BaSnTi2O6 (I4mm)

BaSnTi2O6 was built from BaSrTi2O6 (I4mm; itself made from BaTiO3 by substitution) by replacing Sr by Sn.

Method
We optimised the atoms and lattice with plane-wave PBE in Quantum ESPRESSO, keeping the symmetry. We then ran the hybrid HSE06 (VASP) on the result. For comparison we relaxed it with the machine-learned potential MACE-MPA-0+D3(BJ).

Computing times, on virtual CPUs of a shared server
Method | k-points | One run
PBE (Quantum ESPRESSO) | 6×6×6 | 2.5 min on 6 CPUs
r2SCAN (VASP) | 6×6×6 | not given
HSE06 (VASP) | 3×3×3 | not given
MACE-MPA-0+D3(BJ) | n/a | under 1 s on 1 CPU
One run is the wall time to compute the 10-atom cell from scratch, at fixed geometry with those k-points, plus any analysis of its bands, orbitals and charges, which differs between methods.

The cell's proportions changed by 26% as it relaxed. The HSE06 k-mesh misses a band edge, which was reached by a step of 0.26 eV along the PBE bands.

Structure
The crystal is tetragonal (I4mm). Its primitive cell in POSCAR format:
BaSnTi2O6
1.0
-2.7192 2.7192 4.9923
2.7192 -2.7192 4.9923
2.7192 2.7192 -4.9923
O Ti Sn Ba
6 2 1 1
Direct
0.7684 0.7684 0.5118
0.7684 0.2566 0
0.7401 0.2401 0.5
0.2566 0.2566 0.4882
0.2566 0.7684 0
0.2401 0.7401 0.5
0.5668 0.0668 0.5
0.0668 0.5668 0.5
0.8791 0.8791 0
0.3171 0.3171 0

Properties
Property | PBE | HSE06 | MACE-MPA-0+D3(BJ)
Band gap (eV) | 1.55 | 2.68 | n/a
Formation energy (eV/atom) | −2.706 | n/a | −2.913
Volume per atom (Å³) | 14.77 | n/a | 14.02
Bulk modulus (GPa) | n/a | n/a | 52

In PBE the gap is indirect; the valence edge is mainly O p and Sn s; the conduction edge is mainly Ti d.

Stability
At 0 K, MACE-MPA-0+D3(BJ) finds no imaginary vibration in a supercell of 80 atoms.